Computed properties of Pt4VSi3 (Pm)

This crystal was derived from Pt4GeSi3 (Pm; itself made from PtSi by substitution) by replacing Ge by V.

How was it computed?
Structure relaxed by PBEsol in the program VASP. Also run on that structure: revTPSS (VASP).

Computing times, on virtual CPUs of a shared server
Method | k-points | One run
PBEsol (VASP) | 7×11×7 | 3.5 min on 6 CPUs
revTPSS (VASP) | 7×11×7 | 4.9 min on 16 CPUs
One run is the wall time to compute the 8-atom cell from scratch, at fixed geometry with those k-points, plus any analysis of its bands, orbitals and charges, which differs between methods.

The cell's proportions changed by 32% as it relaxed. The density of states is a broadened average over interpolated bands, and can be 20% or more from the value at the Fermi level itself. Bulk Pt4VSi3 was computed with parallel spins. At its relaxed geometry under PBEsol, one antiparallel start ends within 15 meV per magnetic atom, so the true order is left open.

Where are the atoms?
The crystal is monoclinic (Pm). Its primitive cell in POSCAR format:
Pt4VSi3
1.0
5.5451 0 -0.2711
0 4.112 0
-0.303 0 5.2246
Si V Pt
3 1 4
Direct
0.4002 0.5 0.9297
0.1661 0 0.3432
0.8584 0.5 0.5426
0.69 0 0.2169
0.4757 0 0.7356
0.4478 0.5 0.3845
0.9677 0 0.7448
0.9941 0.5 0.1027

What does the calculation predict?
Property | Method and value
Formation energy (eV/atom) | PBEsol gives −0.534
Spin moment per atom (μB) | PBEsol gives 0.22, revTPSS gives 0.24
Volume per atom (Å³) | PBEsol gives 14.85
Density of states at E_F (states/eV per atom) | PBEsol gives 0.60, revTPSS gives 0.49

It has no band gap in PBEsol, and the states at the Fermi level are mainly V d and Pt d. The machine-learned potential MACE-MPA-0 has no result, as it relaxes the crystal to another structure.